Relaxed structures: Pd2TeSe6

Films of Pd2TeSe6 with (0001) faces were cut to different thicknesses. Each has the bulk's composition, and bare surfaces. Indices refer to the conventional cell of the ordered crystal (P-31m). The in-plane lattice was held at the bulk's, and all atoms relaxed.

Pd2TeSe6 (P-31m), relaxed in PBEsol (our DFT code):
{"group": "P-31m", "cell": {"a": 6.702, "c": 4.812}, "sites": [["Pd", "2c", "1/3", "2/3", 0], ["Se", "6k", 0, 0.3624, 0.289], ["Te", "1a", 0, 0, 0]]}

The (0001) surface of Pd2TeSe6 (P-31m), 4.8 Å film, relaxed in PBEsol (our DFT code):
9
Lattice="6.7056 0 0 -3.3528 5.8073 0 0 0 15.8024" pbc="T T F"
Se 4.236 0 6.544
Se 1.235 2.139 6.544
Se -2.118 3.668 6.544
Te 0 0 7.901
Pd 3.353 1.936 7.901
Pd 0 3.872 7.901
Se 2.47 0 9.258
Se -1.235 2.139 9.258
Se 2.118 3.668 9.258

The (0001) surface of Pd2TeSe6 (P-31m), 4.8 Å film, relaxed in r2SCAN (VASP):
9
Lattice="6.6517 0 0 -3.3258 5.7605 0 0 0 15.8024" pbc="T T F"
Se 4.219 0 6.492
Se 1.216 2.106 6.492
Se -2.11 3.654 6.492
Te 0 0 7.901
Pd 3.326 1.92 7.901
Pd 0 3.84 7.901
Se 2.432 0 9.311
Se -1.216 2.106 9.311
Se 2.11 3.654 9.311

The (0001) surface of Pd2TeSe6 (P-31m), 9.7 Å film, relaxed in PBEsol (our DFT code):
18
Lattice="6.7056 0 0 -3.3528 5.8073 0 0 0 20.6507" pbc="T T F"
Se 4.159 0 6.578
Se 1.274 2.206 6.578
Se -2.079 3.601 6.578
Te 0 0 7.76
Pd 3.353 1.936 7.962
Pd 0 3.872 7.962
Se 2.342 0 9.298
Se -1.171 2.028 9.298
Se 2.182 3.779 9.298
Se 4.364 0 11.353
Se 1.171 2.028 11.353
Se -2.182 3.779 11.353
Pd 3.353 1.936 12.689
Pd 0 3.872 12.689
Te 0 0 12.891
Se 2.547 0 14.073
Se -1.274 2.206 14.073
Se 2.079 3.601 14.073

The (0001) surface of Pd2TeSe6 (P-31m), 9.7 Å film, relaxed in r2SCAN (VASP):
18
Lattice="6.6517 0 0 -3.3258 5.7605 0 0 0 20.6507" pbc="T T F"
Se 4.068 0 6.21
Se 1.292 2.237 6.21
Se -2.034 3.523 6.21
Te 0 0 7.47
Pd 3.326 1.92 7.651
Pd 0 3.84 7.651
Se 2.262 0 9.011
Se -1.131 1.959 9.011
Se 2.195 3.802 9.011
Se 4.39 0 11.64
Se 1.131 1.959 11.64
Se -2.195 3.802 11.64
Pd 3.326 1.92 12.999
Pd 0 3.84 12.999
Te 0 0 13.181
Se 2.583 0 14.44
Se -1.292 2.237 14.44
Se 2.034 3.523 14.44

The (0001) surface of Pd2TeSe6 (P-31m), 14.5 Å film, relaxed in PBEsol (our DFT code):
27
Lattice="6.7056 0 0 -3.3528 5.8073 0 0 0 25.4991" pbc="T T F"
Se 4.212 0 6.584
Se 1.247 2.16 6.584
Se -2.106 3.648 6.584
Te 0 0 7.809
Pd 3.353 1.936 7.952
Pd 0 3.872 7.952
Se 2.38 0 9.314
Se -1.19 2.061 9.314
Se 2.163 3.746 9.314
Se 4.278 0 11.365
Se 1.214 2.103 11.365
Se -2.139 3.705 11.365
Te 0 0 12.75
Pd 3.353 1.936 12.75
Pd 0 3.872 12.75
Se 2.428 0 14.134
Se -1.214 2.103 14.134
Se 2.139 3.705 14.134
Se 4.326 0 16.185
Se 1.19 2.061 16.185
Se -2.163 3.746 16.185
Pd 3.353 1.936 17.547
Pd 0 3.872 17.547
Te 0 0 17.69
Se 2.494 0 18.916
Se -1.247 2.16 18.916
Se 2.106 3.648 18.916

The (0001) surface of Pd2TeSe6 (P-31m), 14.5 Å film, relaxed in r2SCAN (VASP):
27
Lattice="6.6517 0 0 -3.3258 5.7605 0 0 0 25.4991" pbc="T T F"
Se 4.071 0 6.023
Se 1.29 2.235 6.023
Se -2.035 3.525 6.023
Te 0 0 7.263
Pd 3.326 1.92 7.462
Pd 0 3.84 7.462
Se 2.25 0 8.821
Se -1.125 1.949 8.821
Se 2.201 3.812 8.821
Se 4.249 0 11.335
Se 1.201 2.081 11.335
Se -2.125 3.68 11.335
Te 0 0 12.75
Pd 3.326 1.92 12.75
Pd 0 3.84 12.75
Se 2.403 0 14.164
Se -1.201 2.081 14.164
Se 2.125 3.68 14.164
Se 4.402 0 16.678
Se 1.125 1.949 16.678
Se -2.201 3.812 16.678
Pd 3.326 1.92 18.037
Pd 0 3.84 18.037
Te 0 0 18.236
Se 2.581 0 19.476
Se -1.29 2.235 19.476
Se 2.035 3.525 19.476

The (0001) surface of Pd2TeSe6 (P-31m), 19.4 Å film, relaxed in PBEsol (our DFT code):
36
Lattice="6.7056 0 0 -3.3528 5.8073 0 0 0 30.3475" pbc="T T F"
Se 4.236 0 6.593
Se 1.235 2.139 6.593
Se -2.118 3.668 6.593
Te 0 0 7.833
Pd 3.353 1.936 7.959
Pd 0 3.872 7.959
Se 2.395 0 9.329
Se -1.197 2.074 9.329
Se 2.155 3.733 9.329
Se 4.277 0 11.362
Se 1.214 2.103 11.362
Se -2.139 3.704 11.362
Te 0 0 12.75
Pd 3.353 1.936 12.764
Pd 0 3.872 12.764
Se 2.417 0 14.138
Se -1.209 2.094 14.138
Se 2.144 3.714 14.138
Se 4.288 0 16.209
Se 1.209 2.094 16.209
Se -2.144 3.714 16.209
Te 0 0 17.598
Pd 3.353 1.936 17.583
Pd 0 3.872 17.583
Se 2.428 0 18.985
Se -1.214 2.103 18.985
Se 2.139 3.704 18.985
Se 4.311 0 21.019
Se 1.197 2.074 21.019
Se -2.155 3.733 21.019
Pd 3.353 1.936 22.388
Pd 0 3.872 22.388
Te 0 0 22.515
Se 2.47 0 23.754
Se -1.235 2.139 23.754
Se 2.118 3.668 23.754
